Relaxed structures: RbTaOBr4

In RbTaOBr4, a fraction x of the Br atoms was replaced by I. Every composition used one cell of 7 atoms with 4 of these sites, and the atoms and the lattice relaxed.

RbTaOBr4 (C2), relaxed in rVV10 (our DFT code):
{"group": "C2", "cell": {"a": 13.203, "b": 3.949, "c": 7.919, "beta": 108.24}, "sites": [["Br", "4c", 0.1433, 0.5017, 0.3427], ["Br", "4c", 0.1496, 0.5008, 0.8041], ["O", "2b", 0, 0.994, 0.5], ["Rb", "2a", 0, 0.9991, 0], ["Ta", "2b", 0, 0.4664, 0.5]]}

RbTaOBr4 (C2), relaxed in LDA (GPAW):
{"group": "C2", "cell": {"a": 12.849, "b": 3.858, "c": 7.671, "beta": 108.02}, "sites": [["Br", "4c", 0.1447, 0.5005, 0.3422], ["Br", "4c", 0.1497, 0.5, 0.8056], ["O", "2b", 0, 0.993, 0.5], ["Rb", "2a", 0, 0.9983, 0], ["Ta", "2b", 0, 0.4724, 0.5]]}

RbTaOBr4 (C2), relaxed in HSE06+D3(BJ) (our DFT code):
{"group": "C2", "cell": {"a": 13.008, "b": 3.913, "c": 7.839, "beta": 108.41}, "sites": [["Br", "4c", 0.1421, 0.5039, 0.344], ["Br", "4c", 0.1491, 0.5025, 0.8016], ["O", "2b", 0, 0.9946, 0.5], ["Rb", "2a", 0, 0.0006, 0], ["Ta", "2b", 0, 0.4568, 0.5]]}

RbTaOIBr3 (P1), relaxed in rVV10 (our DFT code):
7
Lattice="-0.0011 -3.9506 -0.0004 -6.8792 1.9735 0.0423 2.2092 -0.0001 -7.7049" pbc="T T T"
Br -0.165 -1.974 -6.093
I -3.327 -0.004 -5.088
Ta -5.78 -0.118 -3.78
O 1.085 -0.021 -3.815
Br -1.194 -1.972 -2.608
Br -4.514 -0.002 -1.512
Rb -0.117 -0.006 -0.094

RbTaOIBr3 (P1), relaxed in HSE06+D3(BJ) (our DFT code):
7
Lattice="-0.0013 -3.9207 -0.0004 -6.7487 1.9581 0.0694 2.1983 -0.0001 -7.6071" pbc="T T T"
Br -0.146 -1.951 -5.998
I -3.259 0.008 -4.996
Ta 1.089 -2.127 -3.773
O 1.077 -0.019 -3.766
Br -1.146 -1.945 -2.577
Br -4.412 0.006 -1.488
Rb -0.109 0.002 -0.085

RbTaOI2Br2 (C2), relaxed in rVV10 (our DFT code):
{"group": "C2", "cell": {"a": 13.839, "b": 3.962, "c": 8.304, "beta": 107.74}, "sites": [["Br", "4c", 0.1333, 0.5018, 0.3406], ["I", "4c", 0.159, 0.5003, 0.8062], ["O", "2b", 0, 0.9939, 0.5], ["Rb", "2a", 0, 0.9994, 0], ["Ta", "2b", 0, 0.467, 0.5]]}

RbTaOI2Br2 (C2), relaxed in LDA (GPAW):
{"group": "C2", "cell": {"a": 13.486, "b": 3.857, "c": 8.057, "beta": 107.69}, "sites": [["Br", "4c", 0.134, 0.4986, 0.3396], ["I", "4c", 0.1596, 0.4975, 0.8078], ["O", "2b", 0, 0.9937, 0.5], ["Rb", "2a", 0, 0.9972, 0], ["Ta", "2b", 0, 0.4817, 0.5]]}

RbTaOI2Br2 (C2), relaxed in HSE06+D3(BJ) (our DFT code):
{"group": "C2", "cell": {"a": 13.523, "b": 3.929, "c": 8.201, "beta": 108.13}, "sites": [["Br", "4c", 0.1338, 0.504, 0.3437], ["I", "4c", 0.1593, 0.503, 0.8062], ["O", "2b", 0, 0.9943, 0.5], ["Rb", "2a", 0, 0.0013, 0], ["Ta", "2b", 0, 0.4551, 0.5]]}

RbTaOI3Br (P1), relaxed in rVV10 (our DFT code):
7
Lattice="-0.0012 -3.9683 -0.0002 -7.1186 1.9821 0.1746 2.435 0.0001 -8.0496" pbc="T T T"
I -0.214 -1.985 -6.423
I -3.48 -0.002 -5.17
Ta 1.201 -2.104 -3.99
O 1.19 -0.021 -3.98
Br -1.065 -1.979 -2.728
I -4.467 -0.003 -1.394
Rb -0.101 -0.004 -0.114

RbTaOI3Br (P1), relaxed in HSE06+D3(BJ) (our DFT code):
7
Lattice="-0.0009 -3.9396 0.0002 -6.9437 1.9681 0.1879 2.3933 0.0008 -7.9191" pbc="T T T"
I -0.203 -1.959 -6.311
I -3.384 0.011 -5.068
Ta 1.174 -2.147 -3.926
O 1.165 -0.02 -3.917
Br -1.031 -1.951 -2.686
I -4.343 0.009 -1.373
Rb -0.088 0.006 -0.1

RbTaOI4 (C2), relaxed in rVV10 (our DFT code):
{"group": "C2", "cell": {"a": 14.554, "b": 3.988, "c": 8.486, "beta": 107.4}, "sites": [["I", "4c", 0.143, 0.5012, 0.3403], ["I", "4c", 0.1481, 0.5, 0.8046], ["O", "2b", 0, 0.9953, 0.5], ["Rb", "2a", 0, 0.9995, 0], ["Ta", "2b", 0, 0.4673, 0.5]]}

RbTaOI4 (C2), relaxed in HSE06+D3(BJ) (our DFT code):
{"group": "C2", "cell": {"a": 14.177, "b": 3.957, "c": 8.332, "beta": 107.57}, "sites": [["I", "4c", 0.1432, 0.5043, 0.341], ["I", "4c", 0.1489, 0.5024, 0.804], ["O", "2b", 0, 0.9959, 0.5], ["Rb", "2a", 0, 0.0019, 0], ["Ta", "2b", 0, 0.4533, 0.5]]}
